SrPdCl6 (R-3m)

This crystal was modelled from SrPdF6 (R-3m) by replacing F by Cl.

Method
Structure relaxed by r2SCAN in the program VASP. Relaxed separately: the hybrid HSE06 (VASP), PBEsol (Quantum ESPRESSO) and the machine-learned potential PET-MAD-S 1.6.

Computing times, on virtual CPUs of a shared Intel Xeon server
Method | k-points | One run
r2SCAN (VASP) | 5×5×5 | not given
r2SCAN (GPAW) | 5×5×5 | 5.3 min on 4 CPUs
PBEsol (Quantum ESPRESSO) | 5×5×5 | not given
GLLB-SC (GPAW) | 5×5×5 | 2.4 min on 2 CPUs
HSE06 (VASP) | 3×3×3 | not given
r2SCAN0 (VASP) | 3×3×3 | not given
PET-MAD-S 1.6 | n/a | under 1 s on 1 CPU
PBEsol+DMFT (w2dynamics) | 6×6×6 | not given
One run is the wall time to compute the 8-atom cell from scratch, at fixed geometry with those k-points, plus any analysis of its bands, orbitals and charges, which differs between methods. Semilocal runs correct the energies, forces and stresses of HSE06 (VASP) for a coarse k-mesh, and a single run's time leaves them out. DMFT's k-points and times are for primitive cells, which can have fewer atoms, and one run covers its bands and all the iterations of its loop.

The cell's proportions changed by 33% as it relaxed. A machine-learned potential finds that this structure, once disturbed, distorts and gains at least 26 meV per atom. The HSE06 k-mesh is coarse, which can put its gap about 0.05 eV off.

Structure
The crystal is trigonal (R-3m). Its primitive cell in extended XYZ format, in Å:
8
Lattice="5.0235 2.9003 2.4706 -5.0235 2.9003 2.4706 0 -5.8007 2.4706" pbc="T T T"
Cl 1.629 -0.941 5.079
Cl -1.629 0.941 2.333
Cl 0 1.881 5.079
Cl 0 -1.881 2.333
Cl -1.629 -0.941 5.079
Cl 1.629 0.941 2.333
Sr 0 0 0
Pd 0 0 3.706

Stability
At 0 K, PET-MAD-S 1.6 finds it unstable, with imaginary vibration in a supercell of 64 atoms (down to 26i cm⁻¹).

Properties
Band gap (eV): r2SCAN gives 1.05, HSE06 gives 2.42, PBEsol gives 0.77
Formation energy (eV/atom): r2SCAN gives −1.347, HSE06 gives −1.209, PBEsol gives −1.205, PET-MAD-S 1.6 gives −1.376
Volume per atom (Å³): r2SCAN gives 27.00, HSE06 gives 31.89, PBEsol gives 26.69, PET-MAD-S 1.6 gives 29.93
Bulk modulus (GPa): PET-MAD-S 1.6 gives 12
Harmonic-mean hole mass (m_e): r2SCAN gives 2.05

In r2SCAN the gap is nearly direct; the valence edge is mainly Cl p; the conduction edge is mainly Pd d and Cl p. N12 in the program VASP has no result, as it relaxes the crystal to another structure. Dynamical mean-field theory (PBEsol+DMFT in w2dynamics; U = 5.2 eV and J = 0.7 eV on Pd d; a static U of 4 eV on Cl p) describes the paramagnet at 600 K. Such results depend on U and J, and a gap is typically 0.6 eV off. The paramagnet is an insulator, whose states are 4% Pd d just below the gap and 38% just above. It has a gap of about 1.4 eV and no large unscreened d moment.